Relaxed structures: Li2TiO3

Biaxial strain was applied to Li2TiO3 in the (100) plane. Positive strain is tensile. The atoms and the rest of the lattice relaxed, so that the only stress is the imposed one.

Li2TiO3 (C2/c), relaxed in PBE (VASP):
{"group": "C2/c", "cell": {"a": 5.088, "b": 8.836, "c": 9.8, "beta": 100.25}, "sites": [["Li", "4d", 0.25, 0.25, 0.5], ["Li", "4e", 0, 0.0844, 0.25], ["Li", "8f", 0.2405, 0.0799, 0.9995], ["O", "8f", 0.1054, 0.4156, 0.6368], ["O", "8f", 0.139, 0.0941, 0.634], ["O", "8f", 0.1403, 0.2634, 0.1366], ["Ti", "4e", 0, 0.2504, 0.75], ["Ti", "4e", 0, 0.4174, 0.25]]}

Li2TiO3 (C2/c), -1% biaxial strain in the (100) plane, relaxed in PBE (VASP):
{"group": "C2/c", "cell": {"a": 5.113, "b": 8.747, "c": 9.7, "beta": 99.58}, "sites": [["Li", "4c", 0.25, 0.25, 0], ["Li", "4e", 0, 0.0842, 0.75], ["Li", "8f", 0.2407, 0.0798, 0.5006], ["O", "8f", 0.1065, 0.4157, 0.1353], ["O", "8f", 0.1411, 0.093, 0.1339], ["O", "8f", 0.1425, 0.262, 0.6364], ["Ti", "4e", 0, 0.2497, 0.25], ["Ti", "4e", 0, 0.4166, 0.75]]}

Li2TiO3 (C2/c), +1% biaxial strain in the (100) plane, relaxed in PBE (VASP):
{"group": "C2/c", "cell": {"a": 5.066, "b": 8.924, "c": 9.896, "beta": 100.96}, "sites": [["Li", "4d", 0.25, 0.25, 0.5], ["Li", "4e", 0, 0.0844, 0.25], ["Li", "8f", 0.2409, 0.0802, 0.9981], ["O", "8f", 0.1041, 0.4157, 0.6381], ["O", "8f", 0.1369, 0.0953, 0.6342], ["O", "8f", 0.1381, 0.2647, 0.1369], ["Ti", "4e", 0, 0.2513, 0.75], ["Ti", "4e", 0, 0.418, 0.25]]}

Li2TiO3 (C2/c), +2% biaxial strain in the (100) plane, relaxed in PBE (VASP):
{"group": "C2/c", "cell": {"a": 5.047, "b": 9.012, "c": 9.994, "beta": 101.75}, "sites": [["Li", "4d", 0.25, 0.25, 0.5], ["Li", "4e", 0, 0.0843, 0.25], ["Li", "8f", 0.2417, 0.0806, 0.9963], ["O", "8f", 0.1025, 0.416, 0.6395], ["O", "8f", 0.1345, 0.0968, 0.6345], ["O", "8f", 0.1357, 0.2659, 0.1371], ["Ti", "4e", 0, 0.2522, 0.75], ["Ti", "4e", 0, 0.4184, 0.25]]}

Li2TiO3 (C2/c), +2% biaxial strain in the (100) plane, other dimensions held, relaxed in PBE (VASP):
{"group": "C2/c", "cell": {"a": 5.091, "b": 9.012, "c": 9.993, "beta": 100.46}, "sites": [["Li", "4d", 0.25, 0.25, 0.5], ["Li", "4e", 0, 0.0845, 0.25], ["Li", "8f", 0.2425, 0.0808, 0.9979], ["O", "8f", 0.1039, 0.4155, 0.6392], ["O", "8f", 0.1394, 0.0964, 0.6352], ["O", "8f", 0.1409, 0.2662, 0.1381], ["Ti", "4e", 0, 0.2511, 0.75], ["Ti", "4e", 0, 0.4184, 0.25]]}
